Cubic WRhCd2 from first principles

This crystal was built from MnRhCd2 (Fm-3m; itself made from Be2MnRh by substitution) by replacing Mn by W.

Method
We optimised the atoms and lattice with plane-wave PBE in VASP, keeping the symmetry. For comparison we relaxed it with the machine-learned potential MACE-MPA-0 and PBEsol (GPAW).

Computing times, on virtual CPUs of a shared server
Method | k-points | One run
PBE (VASP) | 9×9×9 | not given
PBEsol (GPAW) | 9×9×9 | 54 s on 2 CPUs
r2SCAN (VASP) | 9×9×9 | not given
MACE-MPA-0 | n/a | under 1 s on 1 CPU
One run is the wall time to compute the 4-atom cell from scratch, at fixed geometry with those k-points, plus any analysis of its bands, orbitals and charges, which differs between methods.

A machine-learned potential finds that this structure, once disturbed, distorts and gains at least 365 meV per atom. The density of states is a broadened average over interpolated bands, and can be 20% or more from the value at the Fermi level itself. The Fermi velocity is from interpolated bands, which at times puts it 10 to 20% too low.

Structure
The crystal is cubic (Fm-3m). Its primitive cell in POSCAR format:
WRhCd2
1.0
0 3.2657 3.2657
3.2657 0 3.2657
3.2657 3.2657 0
W Rh Cd
1 1 2
Direct
0.5 0.5 0.5
0 0 0
0.75 0.75 0.75
0.25 0.25 0.25

Properties
Property | Method and value
Formation energy (eV/atom) | PBE gives 0.743, MACE-MPA-0 gives 0.697, PBEsol gives 0.673
Volume per atom (Å³) | PBE gives 17.41, MACE-MPA-0 gives 17.56, PBEsol gives 16.49
Density of states at E_F (states/eV per atom) | PBE gives 2.01, PBEsol gives 1.91
Mean Fermi velocity (10⁵ m/s) | PBE gives 1.5, PBEsol gives 1.6

It has no band gap in PBE, and the states at the Fermi level are mainly W d and Rh d.

Stability
At 0 K, PBE finds it unstable against strain. In PBE it is unstable against its elements.